Crystal record: CsNO3 (R32)

This crystal was built from NaNO3 (R32) by replacing Na by Cs.

Method
We optimised the atoms and lattice with plane-wave PBEsol in Quantum ESPRESSO, keeping the symmetry. For comparison we relaxed it with the hybrid HSE06 (VASP) and the machine-learned potential SevenNet-0.

Computing times, on virtual CPUs of a shared Intel Xeon server
Method | k-points | One run
PBEsol (Quantum ESPRESSO) | 6×6×6 | 99 s on 1 CPU
r2SCAN (VASP) | 6×6×6 | not given
MS-B86bl (VASP) | 6×6×6 | not given
r2SCAN0 (VASP) | 4×4×4 | not given
HSE06 (VASP) | 4×4×4 | not given
RPA@r2SCAN (VASP) | n/a | not given
SevenNet-0 | n/a | under 1 s on 1 CPU
One run is the wall time to compute the 5-atom cell from scratch, at fixed geometry with those k-points, plus any analysis of its bands, orbitals and charges, which differs between methods. Semilocal runs correct the energies, forces and stresses of r2SCAN0 (VASP) and HSE06 (VASP) for a coarse k-mesh, and a single run's time leaves them out. The RPA's time for a cell covers about twenty starts of its program, on the primitive cell and several k-meshes, which count as one run.

A machine-learned potential finds that this structure, once disturbed, distorts and gains at least 16 meV per atom. The HSE06 k-mesh is coarse, which can put its gap about 0.05 eV off.

Structure
The crystal is trigonal (R32). Its primitive cell in extended XYZ format, in Å:
5
Lattice="2.9584 1.7081 3.7434 -2.9584 1.7081 3.7434 0 -3.4161 3.7434" pbc="T T T"
N 0 0 5.615
O 1.26 0 5.615
O -0.63 1.091 5.615
O -0.63 -1.091 5.615
Cs 0 0 0

Cs has 6 O at 3.05 Å; N has 3 O at 1.26 Å.

Properties
Band gap (eV): PBEsol gives 3.08, HSE06 gives 5.12
Formation energy (eV/atom): PBEsol gives −1.120, HSE06 gives −0.996, SevenNet-0 gives −1.056
Volume per atom (Å³): PBEsol gives 22.70, HSE06 gives 23.71, SevenNet-0 gives 23.66
Harmonic-mean electron mass (m_e): PBEsol gives 1.673, HSE06 gives 1.454
Highest TO phonon at Γ (cm⁻¹): PBEsol gives 1356, SevenNet-0 gives 1320

In PBEsol the gap is indirect; the valence edge is mainly O p; the conduction edge is mainly O p and N p. MS-B86bl in the program VASP disagrees on the volume per atom, giving 26.17 Å³. LDA in the program VASP disagrees on the volume per atom, giving 20.82 Å³.

Stability
At 0 K, PBEsol finds it unstable, with imaginary vibration at the zone centre (down to 54i cm⁻¹). The RPA's numerical error is about 5 meV per atom in a crystal with a clear gap and 15 in one without, or at times three times that, so it doesn't resolve smaller differences. In RPA@r2SCAN (VASP), at the PBEsol geometry and so with some strain energy, this crystal's formation energy from the elements is −0.961 eV/atom.